Relaxed structures: SnSi3

One point defect at a time was put into SnSi3: Sn vacancy; Si-on-Sn antisite. The perfect cell has 32 atoms. Its lattice was held, and the atoms relaxed.

A neutral Sn vacancy in SnSi3 (P-3m1), 32-atom cell, relaxed in PBEsol (GPAW):
31
Lattice="8.0313 0 0 -4.0157 0 -6.9553 0 13.3371 0" pbc="T T T"
Sn -1.855 9.986 -6.373
Si -1.982 12.766 -5.943
Si 2.052 12.937 -5.829
Si -1.925 3.931 -5.729
Si 2.074 3.934 -5.739
Si 2.072 6.32 -5.677
Sn 2.154 10.324 -5.728
Si -1.932 6.296 -5.602
Si -0.003 0.205 -4.702
Si 4.09 0.253 -4.697
Sn 0.068 2.861 -4.57
Sn 4.094 2.904 -4.564
Si 4.256 9.415 -4.588
Si 0.093 7.079 -4.471
Si 4.069 7.053 -4.492
Si 0.033 9.462 -4.546
Si 0.013 10.363 -2.373
Si -0.007 12.776 -2.389
Si 4.055 12.903 -2.373
Si 0.089 3.99 -2.261
Si 4.055 3.996 -2.232
Si 0.12 6.384 -2.145
Si 4.044 6.406 -2.144
Sn 3.91 10.278 -2.143
Si 2.016 0.264 -1.256
Si 6.058 0.281 -1.207
Si 6.22 9.475 -1.187
Sn 2.057 2.882 -1.102
Sn 6.097 2.925 -1.126
Si 6.113 7.093 -1.046
Si 2.064 7.215 -0.885

A neutral Si-on-Sn antisite in SnSi3 (P-3m1), 32-atom cell, relaxed in PBEsol (GPAW):
{"group": "P3m1", "cell": {"a": 8.031, "c": 13.337}, "sites": [["Si", "1a", 0, 0, 0.2964], ["Si", "1a", 0, 0, 0.4732], ["Si", "1a", 0, 0, 0.7763], ["Si", "1a", 0, 0, 0.9598], ["Si", "1c", "2/3", "1/3", 0.0278], ["Si", "1c", "2/3", "1/3", 0.526], ["Si", "1c", "2/3", "1/3", 0.7027], ["Si", "3d", 0.0018, 0.5009, 0.4746], ["Si", "3d", 0.0024, 0.5012, 0.2963], ["Si", "3d", 0.1574, 0.3148, 0.7097], ["Si", "3d", 0.1652, 0.3305, 0.0227], ["Si", "3d", 0.1653, 0.3306, 0.531], ["Si", "3d", 0.5005, 0.001, 0.9732], ["Sn", "1c", "2/3", "1/3", 0.2234], ["Sn", "3d", 0.1656, 0.3312, 0.2191], ["Sn", "3d", 0.5004, 0.0009, 0.7783]]}
